Relaxed structures: HfTi2V2N5

Biaxial strain was applied to HfTi2V2N5 in the (0001) plane. Positive strain is tensile. The atoms and the rest of the lattice relaxed, so that the only stress is the imposed one.

HfTi2V2N5 (R3m), -1.6% biaxial strain in the (0001) plane, relaxed in PBE (VASP):
{"group": "R3m", "cell": {"a": 2.975, "c": 37.179}, "sites": [["Hf", "3a", 0, 0, 0.8015], ["N", "3a", 0, 0, 0.0979], ["N", "3a", 0, 0, 0.2981], ["N", "3a", 0, 0, 0.5051], ["N", "3a", 0, 0, 0.6974], ["N", "3a", 0, 0, 0.9017], ["Ti", "3a", 0, 0, 0.3976], ["Ti", "3a", 0, 0, 0.9976], ["V", "3a", 0, 0, 0.203], ["V", "3a", 0, 0, 0.6003]]}

HfTi2V2N5 (R3m), -0.8% biaxial strain in the (0001) plane, relaxed in PBE (VASP):
{"group": "R3m", "cell": {"a": 3.0, "c": 36.944}, "sites": [["Hf", "3a", 0, 0, 0.1984], ["N", "3a", 0, 0, 0.0984], ["N", "3a", 0, 0, 0.3026], ["N", "3a", 0, 0, 0.495], ["N", "3a", 0, 0, 0.702], ["N", "3a", 0, 0, 0.902], ["Ti", "3a", 0, 0, 0.0024], ["Ti", "3a", 0, 0, 0.6025], ["V", "3a", 0, 0, 0.3998], ["V", "3a", 0, 0, 0.797]]}

HfTi2V2N5 (R3m), +0.8% biaxial strain in the (0001) plane, relaxed in PBE (VASP):
{"group": "R3m", "cell": {"a": 3.048, "c": 36.422}, "sites": [["Hf", "3a", 0, 0, 0.8018], ["N", "3a", 0, 0, 0.0984], ["N", "3a", 0, 0, 0.2977], ["N", "3a", 0, 0, 0.5049], ["N", "3a", 0, 0, 0.6974], ["N", "3a", 0, 0, 0.9015], ["Ti", "3a", 0, 0, 0.3974], ["Ti", "3a", 0, 0, 0.9977], ["V", "3a", 0, 0, 0.2038], ["V", "3a", 0, 0, 0.5994]]}

HfTi2V2N5 (R3m), +1.6% biaxial strain in the (0001) plane, relaxed in PBE (VASP):
{"group": "R3m", "cell": {"a": 3.072, "c": 36.133}, "sites": [["Hf", "3a", 0, 0, 0.1982], ["N", "3a", 0, 0, 0.0986], ["N", "3a", 0, 0, 0.3026], ["N", "3a", 0, 0, 0.4953], ["N", "3a", 0, 0, 0.7024], ["N", "3a", 0, 0, 0.9014], ["Ti", "3a", 0, 0, 0.0021], ["Ti", "3a", 0, 0, 0.6027], ["V", "3a", 0, 0, 0.4015], ["V", "3a", 0, 0, 0.7951]]}

HfTi2V2N5 (R3m), +1.6% biaxial strain in the (0001) plane, other dimensions held, relaxed in PBE (VASP):
{"group": "R3m", "cell": {"a": 3.072, "c": 36.696}, "sites": [["Hf", "3a", 0, 0, 0.1982], ["N", "3a", 0, 0, 0.0986], ["N", "3a", 0, 0, 0.3025], ["N", "3a", 0, 0, 0.4954], ["N", "3a", 0, 0, 0.7023], ["N", "3a", 0, 0, 0.9014], ["Ti", "3a", 0, 0, 0.0022], ["Ti", "3a", 0, 0, 0.6026], ["V", "3a", 0, 0, 0.4008], ["V", "3a", 0, 0, 0.7959]]}
